Relaxed structures: In5Ga2As7

In In5Ga2As7, every As atom was replaced by N, P or Sb. Each began in the structure of In5Ga2As7, and the atoms and the lattice relaxed within its symmetry.

In5Ga2As7 (I-4m2), relaxed in r2SCAN+D3(BJ):
{"group": "I-4m2", "cell": {"a": 4.205, "c": 41.801}, "sites": [["As", "2b", 0, 0, 0.5], ["As", "4e", 0, 0, 0.0746], ["As", "4e", 0, 0, 0.2128], ["As", "4e", 0, 0, 0.3617], ["Ga", "4f", 0, 0.5, 0.1064], ["In", "2c", 0, 0.5, 0.25], ["In", "4f", 0, 0.5, 0.5371], ["In", "4f", 0, 0.5, 0.6757]]}

In5Ga2As7 (I-4m2), relaxed in HSE06:
{"group": "I-4m2", "cell": {"a": 4.226, "c": 42.079}, "sites": [["As", "2a", 0, 0, 0], ["As", "4e", 0, 0, 0.1385], ["As", "4e", 0, 0, 0.2871], ["As", "4e", 0, 0, 0.4256], ["Ga", "4f", 0, 0.5, 0.6064], ["In", "2d", 0, 0.5, 0.75], ["In", "4f", 0, 0.5, 0.0371], ["In", "4f", 0, 0.5, 0.1758]]}

In5Ga2N7 (I-4m2), relaxed in r2SCAN:
{"group": "I-4m2", "cell": {"a": 3.42, "c": 34.216}, "sites": [["Ga", "4f", 0, 0.5, 0.606], ["In", "2d", 0, 0.5, 0.75], ["In", "4f", 0, 0.5, 0.038], ["In", "4f", 0, 0.5, 0.174], ["N", "2a", 0, 0, 0], ["N", "4e", 0, 0, 0.1358], ["N", "4e", 0, 0, 0.288], ["N", "4e", 0, 0, 0.4238]]}

In5Ga2N7 (I-4m2), relaxed in PBEsol:
{"group": "I-4m2", "cell": {"a": 3.415, "c": 34.139}, "sites": [["Ga", "4f", 0, 0.5, 0.606], ["In", "2d", 0, 0.5, 0.75], ["In", "4f", 0, 0.5, 0.0379], ["In", "4f", 0, 0.5, 0.1741], ["N", "2a", 0, 0, 0], ["N", "4e", 0, 0, 0.1359], ["N", "4e", 0, 0, 0.288], ["N", "4e", 0, 0, 0.4239]]}

In5Ga2N7 (I-4m2), relaxed in HSE06:
{"group": "I-4m2", "cell": {"a": 3.415, "c": 34.109}, "sites": [["Ga", "4f", 0, 0.5, 0.606], ["In", "2d", 0, 0.5, 0.75], ["In", "4f", 0, 0.5, 0.0379], ["In", "4f", 0, 0.5, 0.1741], ["N", "2a", 0, 0, 0], ["N", "4e", 0, 0, 0.1361], ["N", "4e", 0, 0, 0.2879], ["N", "4e", 0, 0, 0.424]]}

In5Ga2P7 (I-4m2), relaxed in PBEsol:
{"group": "I-4m2", "cell": {"a": 4.062, "c": 40.398}, "sites": [["Ga", "4f", 0, 0.5, 0.6064], ["In", "2d", 0, 0.5, 0.75], ["In", "4f", 0, 0.5, 0.0372], ["In", "4f", 0, 0.5, 0.1755], ["P", "2a", 0, 0, 0], ["P", "4e", 0, 0, 0.138], ["P", "4e", 0, 0, 0.2873], ["P", "4e", 0, 0, 0.4253]]}

In5Ga2P7 (I-4m2), relaxed in HSE06:
{"group": "I-4m2", "cell": {"a": 4.076, "c": 40.633}, "sites": [["Ga", "4f", 0, 0.5, 0.6064], ["In", "2d", 0, 0.5, 0.75], ["In", "4f", 0, 0.5, 0.0372], ["In", "4f", 0, 0.5, 0.1756], ["P", "2a", 0, 0, 0], ["P", "4e", 0, 0, 0.1382], ["P", "4e", 0, 0, 0.2872], ["P", "4e", 0, 0, 0.4254]]}

In5Ga2Sb7 (I-4m2), relaxed in PBEsol:
{"group": "I-4m2", "cell": {"a": 4.532, "c": 44.778}, "sites": [["Ga", "4f", 0, 0.5, 0.6065], ["In", "2d", 0, 0.5, 0.75], ["In", "4f", 0, 0.5, 0.037], ["In", "4f", 0, 0.5, 0.176], ["Sb", "2a", 0, 0, 0], ["Sb", "4e", 0, 0, 0.1389], ["Sb", "4e", 0, 0, 0.287], ["Sb", "4e", 0, 0, 0.4259]]}

In5Ga2Sb7 (I-4m2), relaxed in r2SCAN+D3(BJ):
{"group": "I-4m2", "cell": {"a": 4.526, "c": 44.855}, "sites": [["Ga", "4f", 0, 0.5, 0.6065], ["In", "2d", 0, 0.5, 0.75], ["In", "4f", 0, 0.5, 0.037], ["In", "4f", 0, 0.5, 0.176], ["Sb", "2a", 0, 0, 0], ["Sb", "4e", 0, 0, 0.1388], ["Sb", "4e", 0, 0, 0.287], ["Sb", "4e", 0, 0, 0.4259]]}

In5Ga2Sb7 (I-4m2), relaxed in HSE06:
{"group": "I-4m2", "cell": {"a": 4.542, "c": 45.138}, "sites": [["Ga", "4f", 0, 0.5, 0.6065], ["In", "2d", 0, 0.5, 0.75], ["In", "4f", 0, 0.5, 0.0369], ["In", "4f", 0, 0.5, 0.1762], ["Sb", "2a", 0, 0, 0], ["Sb", "4e", 0, 0, 0.1391], ["Sb", "4e", 0, 0, 0.2869], ["Sb", "4e", 0, 0, 0.426]]}

In5Ga2P7 (I-4m2), held on the lattice of In5Ga2As7, relaxed in r2SCAN:
{"group": "I-4m2", "cell": {"a": 4.227, "c": 41.996}, "sites": [["Ga", "4f", 0, 0.5, 0.6064], ["In", "2d", 0, 0.5, 0.75], ["In", "4f", 0, 0.5, 0.0371], ["In", "4f", 0, 0.5, 0.1757], ["P", "2a", 0, 0, 0], ["P", "4e", 0, 0, 0.1384], ["P", "4e", 0, 0, 0.2872], ["P", "4e", 0, 0, 0.4255]]}

In5Ga2P7 (I-4m2), held on the lattice of In5Ga2As7, relaxed in PBEsol:
{"group": "I-4m2", "cell": {"a": 4.218, "c": 41.8}, "sites": [["Ga", "4f", 0, 0.5, 0.6064], ["In", "2d", 0, 0.5, 0.75], ["In", "4f", 0, 0.5, 0.0371], ["In", "4f", 0, 0.5, 0.1758], ["P", "2a", 0, 0, 0], ["P", "4e", 0, 0, 0.1384], ["P", "4e", 0, 0, 0.2871], ["P", "4e", 0, 0, 0.4256]]}

In5Ga2P7 (I-4m2), held on the lattice of In5Ga2As7, relaxed in HSE06:
{"group": "I-4m2", "cell": {"a": 4.226, "c": 42.08}, "sites": [["Ga", "4f", 0, 0.5, 0.6065], ["In", "2d", 0, 0.5, 0.75], ["In", "4f", 0, 0.5, 0.0371], ["In", "4f", 0, 0.5, 0.1759], ["P", "2a", 0, 0, 0], ["P", "4e", 0, 0, 0.1386], ["P", "4e", 0, 0, 0.2871], ["P", "4e", 0, 0, 0.4257]]}
